Crystal record: TiRuCuIr (P4mm)

TiRuCuIr was modelled from TiRuCuAl (P4mm; itself made from RuAl by substitution) by replacing Al by Ir.

Method
The DFT code relaxed the cell in r2SCAN, with the DFT code's soft PAW datasets, plane waves to 500 eV, Gaussian smearing of 0.1 eV. A copy was also relaxed with PBEsol.

Computing times, on virtual CPUs of a shared Intel Xeon (Granite Rapids) server
Method | k-points | One run
r2SCAN | 13×13×7 | 2.1 min on 1 CPU
PBEsol | 13×13×7 | 59 s on 1 CPU
r2SCAN+D3(BJ) | 13×13×7 | 65 s on 1 CPU
One run is the wall time to compute the 4-atom cell from scratch, at fixed geometry with those k-points, plus any analysis of its bands, orbitals and charges, which differs between methods.

A machine-learned potential finds that this structure, once disturbed, distorts and gains at least 83 meV per atom. The plasma energy is the unscreened one, from the bands' slopes on the Fermi surface, which was sampled on a fine grid of its own, and not on the k-mesh. It is not the plasmon's energy, which is shifted by transitions between bands. Among metals that have been measured, Drude fits to optical data mostly come within 10% of such values for simple and noble metals. They are up to about 40% lower for transition metals and their compounds, and lower still for strongly correlated ones. The mean over directions is a root mean square, and can be far from the value in any one direction: here the values in the basal plane and along c differ by a factor of up to 1.5. Spin-orbit coupling can matter with Ir: in tests on metals with 5d elements, it lowered the plasma energy by 5% typically and 17% at most. The product ρλ of resistivity and mean free path follows from the Fermi surface alone, which was sampled on a fine grid of its own, and not on the k-mesh. It assumes one mean free path λ for all electrons, and gives neither ρ nor λ by itself. The smaller it is, the less resistivity a thin film's or wire's surfaces add. As a guide to real films it is rough: among metals that have been measured, fits to resistivity against thickness match it for some, and are larger for most, at times tenfold. The mean over directions is a harmonic one, and can be far from the value in any one direction: here the values in the basal plane and along c differ by a factor of up to 2.5. Spin-orbit coupling can matter with Ir: in tests on W and Pt, it raised ρλ by 10 to 25%.

Structure
The crystal is tetragonal (P4mm). Its primitive cell in POSCAR format:
TiRuCuIr
1.0
3.1078 0 0
0 3.1078 0
0 0 5.7085
Ir Ti Cu Ru
1 1 1 1
Direct
0 0 0.9735
0 0 0.5099
0.5 0.5 0.7474
0.5 0.5 0.2693

Stability
At 0 K, PBEsol finds no imaginary vibration at the zone centre, though the machine-learned potential PET-OMAD-S finds it unstable against strain.

Properties
Property | Method and value
Formation energy (eV/atom) | r2SCAN gives −0.145, PBEsol gives −0.095
Volume per atom (Å³) | r2SCAN gives 13.78, PBEsol gives 13.57
Drude plasma energy (mean over directions), in eV | r2SCAN gives 3.89, PBEsol gives 3.78
Resistivity times mean free path, ρλ (mean over directions), in 10⁻¹⁶ Ω m² | r2SCAN gives 11.1, PBEsol gives 10.5

It has no band gap in r2SCAN, and the states at the Fermi level are mainly Ir d and Ru d.